Computed properties of InCoI3 (C2/m)

This crystal was modelled from InMnI3 (C2/m) by replacing Mn by Co.

The geometry is from r2SCAN+rVV10 (VASP, 500 eV cutoff) under symmetry constraints. Single-point runs followed with the hybrid HSE06 (VASP). Values from rev-vdW-DF2 (VASP) follow a separate relaxation.

Computing times, on virtual CPUs of a shared Intel Xeon server
Method | k-points | One run
r2SCAN+rVV10 (VASP) | 3×3×5 | not given
rev-vdW-DF2 (VASP) | 3×3×5 | not given
HSE06 (VASP) | 2×2×3 | not given
PBEsol+DMFT (w2dynamics) | 6×4×4 | 12 min on 8 CPUs
One run is the wall time to compute the 10-atom cell from scratch, at fixed geometry with those k-points, plus any analysis of its bands, orbitals and charges, which differs between methods. DMFT's k-points and times are for primitive cells, which can have fewer atoms, and one run covers its bands and all the iterations of its loop.

Spin-orbit coupling is left out of the properties listed below, though the crystal holds I. The formation energy's elemental references include the I2 molecule. The spins were started parallel, and another order may lie lower.

data_InCoI3
_symmetry_space_group_name_H-M 'C2/m'
_symmetry_Int_Tables_number 12
_cell_length_a 13.013
_cell_length_b 10.355
_cell_length_c 5.579
_cell_angle_alpha 90
_cell_angle_beta 90.94
_cell_angle_gamma 90
loop_
_atom_site_label
_atom_site_fract_x
_atom_site_fract_y
_atom_site_fract_z
Co1 0 0.1631 0
In1 0.3019 0 0.1704
I1 0.1101 0 0.7524
I2 0.1244 0.2964 0.2534

In has 3 I at 3.32 to 3.39 Å; Co has 4 I at 2.54 to 2.62 Å.

Property | r2SCAN+rVV10 | HSE06 | rev-vdW-DF2
Band gap (eV) | 1.07 | 2.23 | 0.21
Formation energy (eV/atom) | −0.574 | n/a | −0.429
Spin moment per atom (μB) | 0.60 | 0.60 | 0.60
Volume per atom (Å³) | 37.58 | n/a | 36.78
Harmonic-mean hole mass (m_e) | 2.59 | n/a | n/a

In r2SCAN+rVV10 the valence edge is mainly Co d and I p; the conduction edge is mainly Co d. Dynamical mean-field theory (PBEsol+DMFT in w2dynamics; U = 8.1 eV and J = 0.88 eV on Co d; a static U of 3 eV on I p) describes the paramagnet at 600 K. Such results depend on U and J, and a gap is typically 0.6 eV off. The paramagnet is an insulator, whose states are 44% Co d just below the gap and 23% just above. It has a gap of about 2.8 eV and unscreened d moments of up to 2.9 μB.